Relaxed structures from a DFT study of B on Se's site in CdSe (P63mc)

They can include metastable forms and reference structures, such as a clean host or a free molecule. Learned potentials proposed many of the starting structures, and made any amorphous part.

A periodic cell (BCd48Se47, charge +1, atomic moments summing to 1.1 μB), relaxed in r2SCAN+rVV10:
96
Lattice="0 0 14.0861 12.9489 7.476 0 0 14.9521 0" pbc="T T T"
Cd 2.143 13.756 0.037
Cd 0.219 2.688 0.385
B 1.063 3.569 2.388
Se 1.976 5.355 2.449
Se 6.439 6.293 2.623
Se 4.321 10.048 2.604
Se 8.615 9.991 2.612
Se 6.423 13.653 2.6
Se 10.669 13.729 2.622
Se 4.5 17.296 2.581
Se 8.664 17.439 2.626
Se 12.909 17.481 2.595
Se 10.782 21.123 2.595
Se 2.05 13.932 2.676
Cd 2.012 1.631 3.295
Cd 4.436 4.804 3.461
Cd 8.572 4.967 3.486
Cd 4.186 12.598 3.491
Cd 6.441 8.776 3.561
Cd 0.019 12.5 3.557
Cd 8.543 12.47 3.56
Cd 6.601 16.092 3.565
Cd 10.797 16.204 3.568
Cd 10.342 8.437 3.709
Cd 2.14 9.155 3.667
Cd 12.418 12.128 3.697
Se 2.135 1.257 5.978
Se 4.329 4.944 6.099
Se 8.639 5.009 6.135
Se 4.26 12.446 6.134
Se 2.165 8.666 6.193
Se 6.488 8.739 6.195
Se 10.823 8.716 6.218
Se 8.592 12.419 6.189
Se 6.496 16.164 6.191
Se 10.794 16.205 6.194
Se 12.931 19.913 6.193
Se 12.835 12.438 6.254
Cd 2.152 6.122 6.976
Cd 6.46 6.219 7.016
Cd 6.422 13.666 7.043
Cd 2.132 13.763 6.99
Cd 4.281 17.39 6.969
Cd 8.628 17.475 7.033
Cd 0.093 2.458 7.079
Cd 0.01 9.949 7.092
Cd 4.317 9.975 7.069
Cd 8.655 9.95 7.128
Cd 10.68 13.736 7.109
Cd 10.785 21.161 7.111
Se 2.162 6.205 9.629
Se 2.147 13.748 9.637
Se 4.316 17.402 9.618
Se 0.02 2.458 9.691
Se 6.467 6.227 9.656
Se 0.028 9.964 9.725
Se 4.307 9.973 9.707
Se 6.462 13.666 9.679
Se 10.74 13.729 9.728
Se 8.646 17.47 9.672
Se 10.791 6.267 9.751
Se 8.697 9.93 9.763
Cd 4.322 4.936 10.502
Cd 6.479 8.718 10.532
Cd 12.925 12.449 10.458
Cd 0.022 12.477 10.539
Cd 4.269 12.483 10.547
Cd 6.492 16.179 10.489
Cd 8.619 4.997 10.568
Cd 2.173 8.673 10.588
Cd 8.606 12.436 10.591
Cd 2.181 16.208 10.611
Cd 10.789 16.226 10.58
Cd 10.867 8.737 10.733
Se 12.867 12.449 13.096
Se 6.54 16.19 13.134
Se 2.159 1.289 13.24
Se 4.354 4.953 13.152
Se 8.652 5.032 13.215
Se 6.527 8.741 13.187
Se 8.613 12.444 13.227
Se 0.025 12.483 13.19
Se 4.274 12.495 13.196
Se 10.804 16.224 13.222
Se 2.203 8.672 13.251
Se 11.033 8.844 13.392
Cd 2.119 6.122 13.922
Cd 10.822 6.296 14.011
Cd 8.726 9.933 14.023
Cd 0.041 9.984 14.007
Cd 4.362 9.998 14.016
Cd 6.457 13.72 14.037
Cd 10.774 13.719 14.041
Cd 4.385 17.406 14.036
Cd 6.464 6.251 14.051
Cd 8.641 17.48 14.061

A periodic cell (BCd48Se47, charge +3), relaxed in r2SCAN+rVV10:
96
Lattice="0 0 14.0861 12.9489 7.476 0 0 14.9521 0" pbc="T T T"
Cd 0.061 2.058 0.589
B 0.071 0.278 2.072
Se 1.692 14.111 2.441
Se 4.437 2.659 2.535
Se 11.369 6.703 2.472
Se 8.476 10.127 2.535
Se 2.201 6.256 2.585
Se 6.481 6.347 2.619
Se 4.214 9.997 2.596
Se 10.737 13.732 2.6
Se 6.464 13.817 2.604
Se 12.938 17.4 2.636
Se 8.705 17.476 2.59
Cd 6.383 8.821 3.542
Cd 6.529 16.295 3.518
Cd 4.332 5.105 3.597
Cd 2.136 8.706 3.596
Cd 8.601 12.566 3.595
Cd 10.781 16.194 3.591
Cd 8.217 4.788 3.696
Cd 0 5.578 3.709
Cd 10.2 8.713 3.732
Cd 0.032 12.281 3.678
Cd 4.704 12.279 3.663
Cd 2.699 16.202 3.724
Se 6.475 16.248 6.146
Se 2.171 1.294 6.22
Se 4.3 5.04 6.21
Se 8.641 5.029 6.217
Se 2.148 8.693 6.216
Se 6.458 8.773 6.164
Se 10.731 8.754 6.228
Se 4.285 12.496 6.191
Se 8.626 12.505 6.209
Se 12.931 12.515 6.213
Se 10.779 16.189 6.212
Se 12.946 19.93 6.248
Cd 12.917 10.019 6.996
Cd 4.37 2.562 7.097
Cd 6.46 6.292 7.081
Cd 10.811 6.255 7.117
Cd 4.287 9.979 7.081
Cd 8.558 10.039 7.131
Cd 2.134 13.741 7.099
Cd 6.463 13.764 7.054
Cd 12.944 17.404 7.097
Cd 8.634 17.46 7.088
Cd 2.147 6.229 7.195
Cd 10.766 13.727 7.178
Se 12.947 9.946 9.612
Se 6.468 6.211 9.705
Se 4.285 9.939 9.706
Se 8.613 9.966 9.735
Se 2.166 13.693 9.717
Se 6.457 13.693 9.68
Se 8.657 17.43 9.714
Se 12.943 17.412 9.716
Se 4.346 17.457 9.707
Se 10.779 21.171 9.734
Se 2.066 6.155 9.817
Se 10.857 13.638 9.799
Cd 2.165 1.269 10.482
Cd 6.451 8.701 10.548
Cd 10.805 8.736 10.526
Cd 0.001 12.426 10.539
Cd 6.493 16.177 10.541
Cd 4.301 4.995 10.583
Cd 2.138 8.678 10.572
Cd 4.324 12.427 10.571
Cd 8.617 12.476 10.555
Cd 10.796 16.155 10.582
Cd 8.61 19.918 10.59
Cd 12.928 12.294 10.806
Se 2.152 1.319 13.119
Se 4.321 4.982 13.221
Se 2.129 8.63 13.218
Se 6.465 8.681 13.195
Se 10.857 8.827 13.162
Se 0.018 12.425 13.201
Se 4.353 12.394 13.23
Se 8.654 12.459 13.2
Se 10.85 16.091 13.227
Se 6.519 16.172 13.186
Se 8.655 19.895 13.253
Se 0.015 4.569 13.48
Cd 2.215 13.761 13.739
Cd 10.798 6.314 13.761
Cd 8.629 9.945 13.938
Cd 4.347 17.412 13.938
Cd 2.069 6.117 13.989
Cd 6.483 6.199 14.041
Cd 4.29 9.877 14.021
Cd 10.896 13.575 14.018
Cd 6.502 13.687 14.026
Cd 8.702 17.369 14.008
Cd 0.012 9.932 14.059

A periodic cell (BCd48Se47, charge -2, atomic moments summing to 0.5 μB), relaxed in r2SCAN+rVV10:
96
Lattice="0 0 14.0861 12.9489 7.476 0 0 14.9521 0" pbc="T T T"
Cd 6.462 6.202 0.027
Cd 4.293 9.919 0.034
Cd 8.652 9.931 0.007
Cd 6.473 13.681 0.029
Cd 4.268 17.403 0.018
Cd 8.633 17.397 0.037
Cd 12.941 17.446 0.041
Cd 2.051 6.131 0.087
Cd 10.771 6.247 0.065
Cd 10.884 13.616 0.081
Cd 2.172 13.723 0.067
Cd 12.917 9.699 0.434
B 0.02 2.497 2.635
Se 8.544 9.998 2.644
Se 2.03 6.177 2.729
Se 6.486 6.24 2.673
Se 10.785 6.408 2.692
Se 0.008 10.044 2.688
Se 4.275 9.975 2.681
Se 6.476 13.719 2.676
Se 10.928 13.659 2.724
Se 2.19 13.865 2.695
Se 4.424 17.472 2.652
Se 8.689 17.46 2.683
Cd 1.972 1.656 3.255
Cd 11.001 9.164 3.26
Cd 4.27 5.026 3.467
Cd 8.707 5.034 3.5
Cd 2.121 8.675 3.522
Cd 4.269 12.496 3.516
Cd 8.692 12.504 3.464
Cd 0.007 12.599 3.457
Cd 10.841 16.156 3.519
Cd 6.439 8.729 3.557
Cd 6.531 16.207 3.562
Cd 0.001 4.469 3.655
Se 2.156 1.256 6.03
Se 10.798 8.734 6.029
Se 4.312 4.987 6.148
Se 0.001 12.453 6.135
Se 8.631 12.461 6.146
Se 2.153 8.718 6.191
Se 6.474 8.721 6.207
Se 4.311 12.457 6.179
Se 6.475 16.201 6.212
Se 10.792 16.194 6.189
Se 8.639 19.936 6.165
Se 12.947 12.478 6.269
Cd 0.003 2.452 6.992
Cd 4.251 2.477 7.009
Cd 6.471 6.209 7.046
Cd 10.807 6.287 6.977
Cd 8.697 9.951 7.003
Cd 2.141 13.765 6.982
Cd 2.171 6.223 7.082
Cd 4.306 9.97 7.068
Cd 6.479 13.689 7.051
Cd 10.771 13.698 7.083
Cd 8.642 17.453 7.066
Cd 12.945 17.455 7.064
Se 10.798 21.165 9.644
Se 0.011 2.462 9.65
Se 2.151 6.212 9.737
Se 6.478 6.21 9.706
Se 0.004 9.973 9.723
Se 4.31 9.955 9.723
Se 8.635 9.973 9.666
Se 2.164 13.687 9.651
Se 6.482 13.689 9.709
Se 10.809 13.691 9.738
Se 4.325 17.446 9.671
Se 8.647 17.438 9.722
Cd 10.802 8.709 10.539
Cd 0.005 4.92 10.649
Cd 4.314 4.97 10.616
Cd 2.151 8.703 10.621
Cd 6.492 8.715 10.57
Cd 8.646 12.448 10.615
Cd 0.006 12.484 10.598
Cd 4.308 12.461 10.594
Cd 2.167 16.178 10.555
Cd 6.47 16.194 10.577
Cd 10.804 16.183 10.62
Cd 8.656 19.944 10.596
Se 6.463 8.698 13.218
Se 10.785 8.695 13.162
Se 4.308 12.423 13.243
Se 2.134 16.173 13.175
Se 6.463 16.177 13.224
Se 8.633 19.899 13.245
Se 12.945 19.943 13.246
Se 4.283 4.971 13.258
Se 2.128 8.651 13.27
Se 12.939 12.236 13.276
Se 8.651 12.452 13.257
Se 10.802 16.135 13.269

A periodic cell (BCd48Se47, atomic moments summing to 1.7 μB), relaxed in r2SCAN+rVV10:
96
Lattice="0 0 14.0861 12.9489 7.476 0 0 14.9521 0" pbc="T T T"
Cd 4.296 2.49 0.015
Cd 2.141 6.215 0.028
Cd 6.464 6.222 0.006
Cd 10.788 6.23 0.013
Cd 4.304 9.962 0.022
Cd 8.632 9.96 0.032
Cd 2.14 13.71 0.032
Cd 6.461 13.698 0.008
Cd 10.78 13.689 0.01
Cd 8.619 17.438 0.013
Cd 12.935 17.434 0.005
Cd 12.937 9.962 0.293
B 0.006 2.497 2.666
Se 4.259 2.49 2.664
Se 2.131 6.188 2.674
Se 6.49 6.24 2.655
Se 10.823 6.301 2.662
Se 0.012 9.976 2.654
Se 4.328 9.977 2.674
Se 8.704 9.96 2.678
Se 6.484 13.717 2.657
Se 10.847 13.658 2.659
Se 2.148 13.777 2.678
Se 8.646 17.453 2.665
Cd 1.951 1.384 3.444
Cd 0.016 4.741 3.44
Cd 11.019 8.854 3.445
Cd 4.33 4.988 3.523
Cd 8.672 5.015 3.522
Cd 2.163 8.702 3.53
Cd 6.513 8.737 3.537
Cd 0.009 12.476 3.522
Cd 4.308 12.492 3.536
Cd 8.652 12.468 3.521
Cd 6.454 16.22 3.52
Cd 10.814 16.169 3.517
Se 2.119 1.253 6.113
Se 10.811 8.729 6.113
Se 12.941 12.416 6.111
Se 4.311 4.976 6.175
Se 8.636 4.985 6.172
Se 2.149 8.703 6.18
Se 6.474 8.72 6.184
Se 4.295 12.457 6.184
Se 8.62 12.453 6.174
Se 6.452 16.195 6.171
Se 10.782 16.175 6.167
Se 12.94 19.923 6.174
Cd 4.276 2.476 7.036
Cd 2.129 6.199 7.032
Cd 6.47 6.22 7.049
Cd 10.791 6.249 7.038
Cd 8.652 9.952 7.035
Cd 2.135 13.724 7.037
Cd 6.462 13.699 7.05
Cd 10.801 13.674 7.033
Cd 8.622 17.435 7.033
Cd 12.935 17.43 7.047
Cd 4.304 9.959 7.057
Cd 12.938 9.958 7.092
Se 0.012 2.501 9.724
Se 4.308 2.489 9.693
Se 2.152 6.23 9.69
Se 6.485 6.24 9.699
Se 10.804 6.258 9.693
Se 0.012 9.981 9.697
Se 4.328 9.977 9.707
Se 8.661 9.965 9.692
Se 2.171 13.733 9.694
Se 6.489 13.715 9.7
Se 10.82 13.705 9.69
Se 8.645 17.453 9.685
Cd 2.159 1.259 10.625
Cd 0.014 4.983 10.622
Cd 4.322 4.99 10.562
Cd 8.652 4.995 10.566
Cd 2.168 8.724 10.576
Cd 6.495 8.735 10.579
Cd 10.813 8.739 10.622
Cd 0.015 12.478 10.567
Cd 4.325 12.475 10.577
Cd 8.653 12.464 10.563
Cd 6.482 16.213 10.568
Cd 10.803 16.201 10.564
Se 4.304 4.983 13.213
Se 2.15 8.705 13.227
Se 6.472 8.723 13.23
Se 8.619 12.45 13.213
Se 4.293 12.458 13.227
Se 6.455 16.197 13.22
Se 10.776 16.182 13.216
Se 8.632 19.934 13.218
Se 12.944 19.928 13.215
Se 2.101 1.267 13.278
Se 10.827 8.744 13.276
Se 12.94 12.4 13.275

A periodic cell (BCd48Se47, charge +2, atomic moments summing to 0.6 μB), relaxed in r2SCAN+rVV10:
96
Lattice="0 0 14.0861 12.9489 7.476 0 0 14.9521 0" pbc="T T T"
Cd 2.136 13.743 0.025
Cd 0.181 2.59 0.291
B 1.249 3.362 2.227
Se 1.947 5.161 2.368
Se 10.644 13.748 2.547
Se 6.391 6.295 2.627
Se 8.602 9.975 2.603
Se 4.334 10.064 2.59
Se 6.457 13.639 2.594
Se 4.442 17.293 2.555
Se 8.591 17.449 2.604
Se 12.893 17.442 2.596
Se 10.749 21.091 2.575
Se 2.035 13.86 2.667
Cd 2.019 1.494 3.375
Cd 8.531 4.97 3.483
Cd 4.217 12.603 3.481
Cd 6.548 16.074 3.548
Cd 10.72 16.238 3.529
Cd 12.917 19.941 3.548
Cd 4.497 4.75 3.557
Cd 6.426 8.782 3.571
Cd 8.564 12.431 3.58
Cd 10.285 8.384 3.714
Cd 2.161 9.272 3.692
Cd 12.625 12.823 3.82
Se 2.153 16.177 6.014
Se 4.316 4.947 6.148
Se 8.633 4.983 6.125
Se 4.269 12.429 6.119
Se 2.15 8.669 6.198
Se 6.473 8.719 6.198
Se 10.789 8.687 6.211
Se 8.607 12.408 6.195
Se 6.477 16.16 6.169
Se 10.794 16.176 6.153
Se 12.92 19.9 6.18
Se 12.89 12.44 6.309
Cd 0.061 2.391 7.035
Cd 6.482 6.207 7.027
Cd 2.134 13.707 6.993
Cd 6.424 13.661 7.022
Cd 4.291 17.388 7.005
Cd 8.627 17.442 7.008
Cd 2.187 6.169 7.074
Cd 8.631 9.934 7.135
Cd 4.314 9.968 7.081
Cd 10.678 13.733 7.122
Cd 12.932 17.42 7.086
Cd 10.775 21.132 7.119
Se 0.004 2.466 9.649
Se 2.135 13.73 9.635
Se 4.311 17.408 9.641
Se 8.628 17.465 9.646
Se 2.165 6.219 9.701
Se 6.457 6.23 9.66
Se 10.781 6.26 9.748
Se 0.011 9.95 9.713
Se 4.301 9.97 9.713
Se 6.453 13.665 9.658
Se 10.73 13.732 9.734
Se 8.681 9.924 9.763
Cd 12.908 12.446 10.438
Cd 4.336 4.935 10.521
Cd 8.608 4.987 10.543
Cd 6.468 8.714 10.541
Cd 0.005 12.46 10.526
Cd 4.269 12.483 10.54
Cd 6.489 16.165 10.477
Cd 2.156 1.247 10.565
Cd 2.162 8.708 10.599
Cd 8.589 12.429 10.574
Cd 10.763 16.237 10.567
Cd 10.859 8.737 10.701
Se 12.837 12.402 13.081
Se 6.541 16.18 13.122
Se 2.174 1.271 13.203
Se 4.336 4.96 13.177
Se 8.625 5.025 13.191
Se 6.514 8.733 13.192
Se 8.593 12.437 13.212
Se 0.016 12.481 13.178
Se 4.269 12.492 13.189
Se 10.803 16.241 13.206
Se 2.194 8.695 13.264
Se 10.992 8.812 13.364
Cd 2.073 6.142 13.76
Cd 10.755 13.731 13.942
Cd 10.801 6.262 13.993
Cd 8.705 9.934 14.018
Cd 0.031 9.999 14.015
Cd 4.37 10.005 14.015
Cd 6.444 13.716 14.033
Cd 4.396 17.398 13.992
Cd 8.634 17.483 14.042
Cd 6.462 6.25 14.055

A periodic cell (BCd48Se47, charge +3), relaxed in r2SCAN+rVV10:
96
Lattice="0 0 14.0861 12.9489 7.476 0 0 14.9521 0" pbc="T T T"
Cd 2.205 6.265 0.08
Se 10.217 13.787 2.44
Se 9.49 10.568 2.538
Se 4.296 2.579 2.608
Se 6.486 6.195 2.626
Se 10.723 6.194 2.612
Se 4.208 9.961 2.607
Se 1.959 13.726 2.616
Se 6.091 13.773 2.585
Se 8.665 17.388 2.639
Se 12.945 17.446 2.603
Se 2.086 6.147 2.709
B 10.916 11.943 2.696
Cd 0.011 4.74 3.478
Cd 6.455 16.255 3.483
Cd 4.309 5.024 3.601
Cd 2.071 8.666 3.554
Cd 4.04 12.403 3.576
Cd 10.861 16.234 3.575
Cd 8.602 19.849 3.573
Cd 12.836 19.884 3.613
Cd 5.957 8.458 3.72
Cd 2.64 15.932 3.746
Cd 10.516 8.467 3.757
Cd 8.073 12.682 3.755
Se 0.087 5.001 6.129
Se 6.485 16.226 6.119
Se 4.367 5.029 6.216
Se 8.646 5.01 6.188
Se 2.212 8.744 6.175
Se 6.519 8.761 6.203
Se 0.009 12.461 6.213
Se 4.305 12.474 6.182
Se 10.828 16.188 6.173
Se 2.175 1.28 6.256
Se 10.871 8.735 6.277
Se 8.606 12.506 6.26
Cd 10.873 13.695 7.01
Cd 8.648 17.448 7.006
Cd 4.378 2.536 7.075
Cd 2.203 6.269 7.072
Cd 6.517 6.26 7.12
Cd 0.044 9.957 7.057
Cd 4.34 10.001 7.108
Cd 8.688 9.998 7.077
Cd 2.163 13.708 7.099
Cd 6.415 13.783 7.092
Cd 10.806 21.148 7.114
Cd 0.056 2.603 7.168
Se 8.646 17.458 9.642
Se 4.363 2.536 9.703
Se 2.161 6.249 9.699
Se 10.777 6.227 9.733
Se 6.494 6.295 9.746
Se 0.034 9.976 9.686
Se 4.355 9.969 9.734
Se 8.646 9.973 9.703
Se 2.136 13.733 9.72
Se 10.801 13.725 9.652
Se 6.412 13.754 9.704
Se 0.029 2.52 9.803
Cd 8.6 12.503 10.408
Cd 4.329 5.032 10.538
Cd 10.803 16.228 10.494
Cd 0.002 5.061 10.585
Cd 2.179 8.73 10.556
Cd 10.789 8.71 10.553
Cd 4.277 12.463 10.557
Cd 2.247 16.214 10.566
Cd 6.515 16.239 10.568
Cd 8.614 19.918 10.559
Cd 12.94 19.931 10.551
Cd 6.507 8.765 10.667
Se 8.527 12.541 13.07
Se 10.803 16.283 13.148
Se 8.597 4.985 13.206
Se 4.309 5.052 13.19
Se 2.182 8.705 13.204
Se 10.781 8.681 13.234
Se 4.274 12.471 13.201
Se 2.23 16.208 13.241
Se 6.487 16.241 13.209
Se 12.942 19.929 13.198
Se 6.547 8.792 13.332
Se 12.934 12.57 13.266
Cd 0.02 2.535 13.45
Cd 10.676 13.788 13.814
Cd 8.717 10.117 13.937
Cd 4.371 2.583 14.038
Cd 6.469 6.262 14.049
Cd 0.044 9.964 14.039
Cd 4.309 9.989 14.03
Cd 2.128 13.699 14.049
Cd 6.402 13.755 14.038
Cd 10.774 21.109 14.036
Cd 8.643 17.461 14.082

A periodic cell (BCd24Se23, charge +3), relaxed in r2SCAN+rVV10:
48
Lattice="8.6326 0 -7.0431 -4.3163 7.476 -7.0431 4.3163 7.476 7.0431" pbc="T T T"
Se 2.543 9.502 -8.382
Se 4.321 5.067 -7.999
Se 6.604 8.667 -8.029
Cd 4.391 2.559 -7.158
Cd 6.49 6.207 -7.063
Cd 2.095 5.775 -6.932
Cd 4.673 9.622 -6.64
Se 6.501 13.654 -4.553
Se 4.318 2.659 -4.518
Se -2.165 6.218 -4.496
Se 6.603 6.234 -4.463
Se 0.122 10.074 -4.539
Se 2.127 6.269 -4.416
Se 8.639 9.985 -4.407
Se 4.41 9.855 -4.141
Cd 6.109 1.041 -3.664
Cd 8.644 4.673 -3.697
Cd 2.228 1.322 -3.625
Cd -0.013 4.944 -3.584
Cd 4.396 5.149 -3.611
Cd -1.69 8.55 -3.56
Cd 4.338 12.435 -3.644
Cd 8.649 12.465 -3.574
Cd 2.142 8.735 -3.489
Cd 6.642 8.622 -3.403
B 7.942 3.603 -1.896
Se 4.244 5.131 -0.987
Se 10.788 8.669 -0.962
Se 4.26 12.424 -0.988
Se 2.416 1.203 -0.944
Se -0.029 4.927 -0.921
Se 2.157 8.702 -0.873
Se -0.028 12.414 -0.908
Cd 0.128 2.363 -0.751
Se 6.548 8.721 -0.799
Se 8.459 4.768 -0.367
Cd 10.763 6.177 -0.192
Cd 4.417 2.702 -0.115
Cd 2.123 13.667 -0.092
Cd 2.066 6.228 -0.017
Cd 4.326 9.936 -0.047
Cd 0.057 9.956 0.025
Cd 6.237 6.323 0.152
Se 2.071 6.098 2.616
Se 4.3 9.922 2.622
Se 6.481 6.267 2.737
Cd 2.115 8.63 3.395
Cd 4.299 5.045 3.521

A periodic cell (BCd24Se23, charge +3), relaxed in r2SCAN+rVV10:
48
Lattice="8.6326 0 -7.0431 -4.3163 7.476 -7.0431 4.3163 7.476 7.0431" pbc="T T T"
Cd 6.041 8.669 -10.797
Cd 1.644 8.418 -10.377
Se 6.413 8.734 -8.154
Se 4.243 4.937 -7.908
Se 2.204 8.664 -7.872
Cd 6.393 6.263 -7.205
Cd 8.513 9.925 -7.063
Cd 4.369 9.957 -7.085
Cd 4.331 2.466 -6.992
Cd 2.08 6.143 -7.028
Se -0.195 10.104 -4.555
Se 6.308 6.387 -4.539
Se 4.195 10.032 -4.451
Se 6.455 13.658 -4.477
Se 4.25 2.562 -4.353
Se 2.04 6.209 -4.382
Se 8.609 9.868 -4.387
Se -2.26 6.18 -4.339
Cd 2.041 1.367 -3.493
Cd 4.266 5.062 -3.527
Cd 6.351 8.834 -3.477
Cd 8.527 12.377 -3.493
Cd 4.282 12.488 -3.508
Cd -0.063 4.971 -3.413
Cd 8.329 5.429 -3.355
Cd 2.32 8.577 -3.398
Cd 0.256 12.535 -3.374
Cd 10.784 9.374 -3.024
Se 2.15 1.13 -0.879
Se 4.309 5 -0.896
Se 6.48 8.738 -0.861
Se 4.25 12.41 -0.887
Se -0.132 4.788 -0.764
Se 8.585 5.016 -0.846
Se 2.071 8.68 -0.808
Se -0.074 12.431 -0.818
Se 11.036 8.901 -0.492
Cd 4.309 2.459 -0.259
Cd 2.037 6.12 -0.271
Cd 10.743 6.326 -0.089
Cd 6.415 6.271 0.024
Cd 4.276 9.926 -0.038
Cd 2.124 13.602 0.068
Cd 0.447 2.509 0.581
B 2.235 3.262 2.323
Se 2.04 5.199 2.491
Se 6.515 6.369 2.639
Se 4.222 9.996 2.614

A periodic cell (BCd48Se47, charge +3), relaxed in r2SCAN+rVV10:
96
Lattice="0 0 14.0861 12.9489 7.476 0 0 14.9521 0" pbc="T T T"
Cd 0.498 2.489 0.513
B 2.254 3.307 2.279
Se 4.117 2.645 2.437
Se 2.047 5.255 2.491
Se 6.549 6.374 2.596
Se 4.321 10.042 2.6
Se 8.619 10.04 2.607
Se 2.038 13.675 2.585
Se 6.41 13.68 2.564
Se 10.62 13.791 2.559
Se 12.88 17.385 2.6
Se 8.549 17.517 2.58
Se 10.805 21.123 2.578
Cd 1.714 1.209 3.223
Cd 4.247 12.546 3.537
Cd 8.622 5.018 3.555
Cd 4.599 5.076 3.641
Cd 6.455 8.847 3.583
Cd 8.548 12.483 3.598
Cd 6.735 16.002 3.626
Cd 10.674 16.273 3.554
Cd 12.885 19.858 3.582
Cd 10.256 8.405 3.723
Cd 2.157 9.199 3.683
Cd 12.662 12.909 3.771
Se 2.063 1.243 5.879
Se 4.266 12.444 6.148
Se 4.317 4.999 6.205
Se 8.632 5.001 6.179
Se 2.141 8.681 6.202
Se 10.751 8.701 6.22
Se 6.476 8.751 6.203
Se 8.608 12.444 6.214
Se 6.424 16.199 6.174
Se 10.761 16.188 6.175
Se 12.898 19.898 6.198
Se 12.888 12.462 6.265
Cd 4.193 2.455 6.929
Cd 2.11 13.741 6.943
Cd 0.013 2.428 7.014
Cd 6.423 13.676 7.037
Cd 8.607 17.461 7.044
Cd 2.143 6.196 7.114
Cd 6.498 6.261 7.079
Cd 4.304 9.969 7.084
Cd 12.918 17.417 7.095
Cd 8.62 9.973 7.169
Cd 10.708 13.735 7.153
Cd 10.778 21.162 7.151
Se 0.022 2.474 9.634
Se 2.162 13.706 9.583
Se 4.317 17.402 9.577
Se 2.149 6.207 9.742
Se 6.5 6.243 9.697
Se 0.038 9.946 9.715
Se 4.334 9.949 9.708
Se 6.478 13.676 9.663
Se 8.659 17.457 9.671
Se 10.818 6.31 9.776
Se 8.735 9.925 9.791
Se 10.805 13.691 9.768
Cd 4.356 4.936 10.458
Cd 0.027 12.462 10.506
Cd 4.292 12.465 10.504
Cd 2.162 16.174 10.484
Cd 6.495 16.182 10.461
Cd 8.663 19.945 10.531
Cd 2.191 8.707 10.605
Cd 6.511 8.734 10.559
Cd 8.616 12.438 10.558
Cd 12.946 12.391 10.597
Cd 10.805 16.206 10.551
Cd 10.915 8.771 10.795
Se 4.412 4.975 13.129
Se 2.238 16.102 13.129
Se 6.601 16.163 13.127
Se 6.604 8.729 13.203
Se 0.031 12.432 13.156
Se 4.353 12.417 13.153
Se 8.658 12.418 13.201
Se 10.85 16.171 13.2
Se 8.714 19.968 13.183
Se 2.226 8.682 13.275
Se 12.945 12.266 13.276
Se 11.157 8.856 13.471
Cd 4.417 17.389 13.749
Cd 2.163 6.133 13.754
Cd 6.552 6.238 14.021
Cd 10.866 6.296 13.985
Cd 4.431 9.941 14.019
Cd 8.808 9.922 14.028
Cd 0.044 9.965 14.017
Cd 2.2 13.615 14.02
Cd 6.498 13.677 13.987
Cd 10.824 13.671 13.97
Cd 8.713 17.475 14.001

A periodic cell (BCd48Se47, charge +2, atomic moments summing to 0.6 μB), relaxed in r2SCAN+rVV10:
96
Lattice="0 0 14.0861 12.9489 7.476 0 0 14.9521 0" pbc="T T T"
Cd 2.211 13.338 0.104
Cd 4.662 17.571 0.104
B 1.437 1.653 0.838
Se 2.263 6.188 2.582
Se 6.535 6.246 2.592
Se 0.025 9.905 2.593
Se 4.359 9.976 2.583
Se 8.675 10 2.573
Se 6.493 13.687 2.599
Se 10.78 13.659 2.566
Se 8.649 17.397 2.582
Se 10.879 21.11 2.571
Se 2.195 13.553 2.699
Se 4.469 17.487 2.7
Cd 2.167 16.194 3.039
Cd 2.228 8.717 3.45
Cd 8.667 19.88 3.437
Cd 6.496 8.736 3.464
Cd 10.795 16.174 3.469
Cd 4.432 5.019 3.594
Cd 0.023 12.343 3.59
Cd 4.41 12.417 3.587
Cd 8.621 12.468 3.551
Cd 6.559 16.13 3.582
Cd 0.046 5.553 3.71
Cd 10.319 8.384 3.719
Se 2.113 1.266 5.773
Se 8.632 4.986 6.083
Se 2.151 8.704 6.092
Se 6.472 8.712 6.106
Se 10.793 16.19 6.112
Se 4.307 4.982 6.204
Se 10.782 8.719 6.226
Se 12.936 12.448 6.214
Se 4.307 12.459 6.203
Se 8.63 12.454 6.163
Se 6.465 16.189 6.199
Se 12.937 19.935 6.203
Cd 4.222 2.438 6.91
Cd 2.147 13.807 6.913
Cd 0.094 2.426 6.978
Cd 6.495 6.227 7.003
Cd 0.009 9.942 7.002
Cd 4.303 9.936 6.994
Cd 8.58 9.974 7.046
Cd 6.478 13.693 7.043
Cd 10.756 13.73 7.049
Cd 8.645 17.461 6.99
Cd 2.162 6.256 7.055
Cd 10.754 21.14 7.064
Se 4.247 2.46 9.598
Se 6.482 6.231 9.639
Se 0.006 9.957 9.637
Se 4.29 9.964 9.63
Se 12.926 9.979 9.636
Se 2.149 13.781 9.601
Se 8.619 17.467 9.628
Se 2.162 6.23 9.685
Se 8.592 9.986 9.673
Se 6.47 13.71 9.672
Se 10.76 13.725 9.675
Se 10.787 21.168 9.692
Cd 4.283 12.468 10.43
Cd 6.449 16.223 10.439
Cd 2.102 1.278 10.538
Cd 4.336 4.953 10.454
Cd 8.616 4.982 10.541
Cd 2.152 8.725 10.535
Cd 6.435 8.718 10.502
Cd 10.749 8.723 10.457
Cd 0.037 12.451 10.457
Cd 8.613 12.47 10.548
Cd 12.927 12.49 10.474
Cd 10.773 16.233 10.493
Se 4.296 4.964 13.116
Se 6.434 8.678 13.142
Se 10.683 8.697 13.122
Se 4.364 12.404 13.088
Se 0 12.471 13.118
Se 12.908 12.529 13.137
Se 6.54 16.159 13.095
Se 10.809 16.237 13.135
Se 8.611 4.974 13.18
Se 2.144 8.714 13.175
Se 8.617 12.454 13.188
Se 2.443 16.029 13.39
Cd 2.161 6.223 14.017
Cd 6.442 6.208 14.034
Cd 4.313 9.938 14.024
Cd 0.003 9.991 14.035
Cd 8.536 9.958 14.001
Cd 6.451 13.699 14.043
Cd 10.742 13.774 13.989
Cd 8.654 17.433 14.024
Cd 10.78 21.16 14.003
Cd 12.58 10.151 14.083
